PbSnS4 (I-4)

This crystal was derived from GeSiS4 (I-4; itself made from GeS2 by substitution) by replacing Ge by Pb, then replacing Si by Sn.

Structure relaxed by PBEsol in the program VASP. Also run on that structure: G0W0@PBE (VASP) and GLLB-SC (GPAW).

Computing times, on virtual CPUs of a shared server
Method | k-points | One run
PBEsol (VASP) | 6×6×6 | not given
GLLB-SC (GPAW) | 6×6×6 | 60 s on 2 CPUs
HSE06@PBE (GPAW) | 3×3×3 | 52 s on 2 CPUs
G0W0@PBE (VASP) | 3×3×3 | not given
One run is the wall time to compute the 6-atom cell from scratch, at fixed geometry with those k-points, plus any analysis of its bands, orbitals and charges, which differs between methods.

The G0W0@PBE gap is rough, as its k-mesh is coarse. Spin-orbit coupling is left out of the properties listed below, though the crystal holds Pb. The formation energy's elemental references include the S8 molecule.

data_PbSnS4
_symmetry_space_group_name_H-M 'I-4'
_symmetry_Int_Tables_number 82
_cell_length_a 5.562
_cell_length_b 5.562
_cell_length_c 10.672
_cell_angle_alpha 90
_cell_angle_beta 90
_cell_angle_gamma 90
loop_
_atom_site_label
_atom_site_fract_x
_atom_site_fract_y
_atom_site_fract_z
Sn1 0 0.5 0.25
S1 0.2391 0.2245 0.3716
Pb1 0 0 0

Property | Method and value
Band gap (eV) | PBEsol gives 0.85, G0W0@PBE gives 1.59, GLLB-SC gives 1.93
Formation energy (eV/atom) | PBEsol gives −0.121
Volume per atom (Å³) | PBEsol gives 27.51
Bulk modulus (GPa) | PBEsol gives 13
Harmonic-mean electron mass (m_e) | PBEsol gives 0.220, GLLB-SC gives 0.330

In PBEsol the gap is direct; the valence edge is mainly S p; the conduction edge is mainly S p and Pb s. Local-orbital PBE in the program CP2K disagrees on the volume per atom, giving 31.70 Å³. AM05 in the program Quantum ESPRESSO has no result, as it relaxes the crystal to another structure. PBE in the program GPAW has no result, as it relaxes the crystal to another structure.

At 0 K, PBEsol finds no imaginary vibration at the zone centre.